Computed properties of TiNbCoSi2 (C2/m)

TiNbCoSi2 was modelled from HfNbCoSi2 (C2/m) by replacing Hf by Ti.

How was it computed?
The geometry is from r2SCAN (500 eV cutoff) under symmetry constraints. Values from the hybrid HSE06, PBEsol and the machine-learned potential PET-OMat-S follow a separate relaxation.

Computing times, on virtual CPUs of a shared Intel Xeon server
Method | k-points | One run
r2SCAN | 9×9×4 | 3.6 min on 2 CPUs
PBEsol | 9×9×4 | 3.6 min on 1 CPU
r2SCAN+rVV10 | 9×9×4 | 3.5 min on 1 CPU
HSE06 | 9×9×4 | 3.2 min on 8 CPUs
PET-OMat-S | n/a | under 1 s on 1 CPU
PBEsol+DMFT (w2dynamics) | 10×10×10 | not given
One run is the wall time to compute the 10-atom cell from scratch, at fixed geometry with those k-points, plus any analysis of its bands, orbitals and charges, which differs between methods. DMFT's k-points and times are for primitive cells, which can have fewer atoms, and one run covers its bands and all the iterations of its loop.

The properties listed below are for a state with no moment on Co. HSE06 tends to make a metal's bands too wide and its moments too large, so a GGA is often nearer to measurement. The density of states is a broadened average over interpolated bands, and can be 20% or more from the value at the Fermi level itself.

Where are the atoms?
The crystal is monoclinic (C2/m). Its primitive cell in fractional coordinates:
a, b, c = 5.112, 5.112, 8.924 Å; α, β, γ = 116.39°, 116.39°, 42.46°
Si 0.3597 0.3597 0.9262
Si 0.6403 0.6403 0.0738
Si 0.4857 0.4857 0.6259
Si 0.5143 0.5143 0.3741
Co 0.2778 0.2778 0.1238
Co 0.7222 0.7222 0.8762
Nb 0.1891 0.1891 0.5989
Nb 0.8109 0.8109 0.4011
Ti 0.0043 0.0043 0.174
Ti 0.9957 0.9957 0.826

What does the calculation predict?
Method | Formation energy (eV/atom) | Volume per atom (Å³) | Bulk modulus (GPa) | Density of states within 0.4 eV of E_F (states/eV per atom)
r2SCAN | −0.743 | 13.84 | n/a | 0.58
HSE06 | −0.714 | 13.66 | n/a | 0.39
PBEsol | −0.823 | 13.67 | n/a | 0.63
PET-OMat-S | −0.750 | 14.04 | 185 | n/a

It has no band gap in r2SCAN, and the states at the Fermi level are mainly Co d, Ti d and Nb d. It has none in HSE06 either. Dynamical mean-field theory (PBEsol+DMFT in w2dynamics; U = 7.3 eV and J = 0.88 eV on Co d; U = 3 eV and J = 0.48 eV on Nb d; U = 3.7 eV and J = 0.57 eV on Ti d) describes the paramagnet at 600 K. Such results depend on U and J. The paramagnet is a Fermi liquid. It has a mass enhancement of 1.2 and no large unscreened d moment.

What is known of its stability?
At 0 K, PET-OMat-S finds no imaginary vibration in a supercell of 80 atoms.